Crystal record: V2HfTa2C5 (Imm2)

The starting structure is that of TaC (Fm-3m), with 2/5 of the Ta replaced by V and 1/5 of the Ta replaced by Hf in one ordered arrangement.

The geometry is from PBE (Quantum ESPRESSO, 50 Ry cutoff) under symmetry constraints. Values from the machine-learned potential MACE-MPA-0 follow a separate relaxation.

Computing times, on virtual CPUs of a shared server
Method | k-points | One run
PBE (Quantum ESPRESSO) | 9×9×9 | 5.5 min on 8 CPUs
MACE-MPA-0 | n/a | under 1 s on 1 CPU
One run is the wall time to compute the 10-atom cell from scratch, at fixed geometry with those k-points, plus any analysis of its bands, orbitals and charges, which differs between methods.

The density of states is a broadened average over interpolated bands, and can be 20% or more from the value at the Fermi level itself. The formation energy's elemental references include diamond-cubic C.

The crystal is orthorhombic (Imm2). Its primitive cell in POSCAR format:
V2HfTa2C5
1.0
-3.1211 0 0
0 4.4055 0
1.5606 -2.2027 -7.7759
C V Hf Ta
5 2 1 2
Direct
0.9976 0.4976 0.9952
0.6063 0.1063 0.2126
0.2002 0.7002 0.4004
0.8001 0.3001 0.6002
0.3963 0.8963 0.7927
0.2043 0.2043 0.4086
0.3955 0.3955 0.791
0.9988 0.9988 0.9975
0.6025 0.6025 0.2049
0.7984 0.7984 0.5968

At 0 K, MACE-MPA-0 finds no imaginary vibration in a supercell of 80 atoms.

Formation energy (eV/atom): PBE gives −0.600, MACE-MPA-0 gives −0.627
Volume per atom (Å³): PBE gives 10.69, MACE-MPA-0 gives 10.64
Bulk modulus (GPa): MACE-MPA-0 gives 309
Density of states at E_F (states/eV per atom): PBE gives 0.43

It has no band gap in PBE.